Relaxed structures: MgHg4Te5

In MgHg4Te5, one Hg atom in 12 (site 1 of 2) was replaced by Al, Ga or In. All runs used one cell of 30 atoms, in which the atoms and the lattice relaxed.

MgHg4Te5 (F222), relaxed in PBEsol:
{"group": "F222", "cell": {"a": 6.506, "b": 6.51, "c": 32.36}, "sites": [["Hg", "8g", 0, 0, 0.0992], ["Hg", "8g", 0, 0, 0.3003], ["Mg", "4b", 0, 0, 0.5], ["Te", "4c", 0.25, 0.25, 0.25], ["Te", "8h", 0.25, 0.25, 0.0487], ["Te", "8h", 0.25, 0.25, 0.6494]]}

Al substituting for Hg (site 1 of 2) in MgHg4Te5 (F222), 1 in 12, relaxed in PBEsol:
30
Lattice="4.6012 4.6038 0 9.2022 -4.6036 0 2.3006 2.3019 -16.1377" pbc="T T T"
Te 4.585 2.272 -14.587
Te 9.218 2.332 -14.587
Te 13.804 2.302 -14.633
Hg 11.48 -2.286 -12.941
Hg 6.902 2.302 -12.934
Hg 11.525 2.287 -12.941
Te 6.912 -0.013 -11.32
Te 11.503 0 -11.303
Te 6.891 4.617 -11.32
Hg 4.601 0 -9.709
Hg 9.2 -0.036 -9.68
Hg 13.806 0.036 -9.68
Te 4.631 2.313 -8.071
Te 9.172 2.291 -8.071
Te 9.202 -2.302 -7.994
Hg 2.355 2.345 -6.448
Hg 6.902 2.302 -6.423
Hg 11.449 2.259 -6.448
Te 11.503 0 -4.775
Te 2.435 0.012 -4.741
Te 6.768 -0.012 -4.741
Al 4.601 0 -3.209
Hg 9.17 -0.027 -3.196
Hg 4.634 4.631 -3.196
Te 4.602 2.164 -1.673
Te 9.201 2.44 -1.673
Te 9.202 -2.302 -1.526
Mg 6.885 -2.262 0.002
Mg 2.318 2.262 0.002
Mg 6.902 2.302 -0.04

Ga substituting for Hg (site 1 of 2) in MgHg4Te5 (F222), 1 in 12, relaxed in PBEsol:
30
Lattice="4.6064 4.5972 0 9.2098 -4.5941 0 2.3032 2.2986 -16.1413" pbc="T T T"
Te 4.599 2.276 -14.587
Te 9.219 2.323 -14.587
Te 13.817 2.301 -14.623
Hg 11.497 -2.287 -12.946
Hg 6.909 2.3 -12.937
Hg 11.53 2.292 -12.946
Te 6.92 -0.006 -11.316
Te 11.514 0.003 -11.308
Te 6.898 4.605 -11.316
Hg 4.605 0.001 -9.713
Hg 9.215 -0.023 -9.681
Hg 13.812 0.028 -9.681
Te 4.63 2.302 -8.067
Te 9.188 2.297 -8.067
Te 9.21 -2.296 -8.009
Hg 2.347 2.313 -6.447
Hg 6.909 2.3 -6.421
Hg 11.471 2.286 -6.447
Te 11.514 0.003 -4.8
Te 2.403 0.007 -4.745
Te 6.808 -0.005 -4.745
Ga 4.605 0.001 -3.213
Hg 9.197 -0.019 -3.206
Hg 13.83 0.024 -3.206
Te 4.608 2.195 -1.657
Te 9.209 2.405 -1.657
Te 9.21 -2.296 -1.537
Mg 6.891 -2.266 -0.004
Mg 2.319 2.268 -0.004
Mg 6.909 2.3 -0.035

In substituting for Hg (site 1 of 2) in MgHg4Te5 (F222), 1 in 12, relaxed in PBEsol:
30
Lattice="4.6191 4.6196 0 9.2442 -4.6256 0 2.3095 2.3098 -16.217" pbc="T T T"
Mg 9.247 0.009 -16.178
Mg 4.615 4.607 -16.178
Mg 9.24 4.618 -16.177
Te 13.862 2.305 -14.652
Te 4.617 2.302 -14.634
Te 9.244 2.314 -14.634
Hg 11.545 -2.31 -12.988
Hg 6.931 2.308 -12.982
Hg 11.56 2.3 -12.988
Te 6.937 -0.007 -11.373
Te 11.553 -0.005 -11.365
Te 6.924 4.623 -11.373
Hg 4.621 -0.002 -9.767
Hg 9.242 -0.023 -9.748
Hg 13.864 0.013 -9.748
Te 9.243 -2.315 -8.092
Te 4.628 2.311 -8.131
Te 9.233 2.305 -8.131
Hg 11.579 -2.28 -6.517
Hg 6.931 2.308 -6.526
Hg 11.526 2.27 -6.517
Te 2.306 0.006 -4.856
Te 6.936 -0.01 -4.856
Te 11.553 -0.005 -4.845
Hg 9.26 -0.056 -3.22
In 4.621 -0.002 -3.217
Hg 13.846 0.046 -3.22
Te 4.622 2.316 -1.571
Te 9.24 2.299 -1.571
Te 9.243 -2.315 -1.53
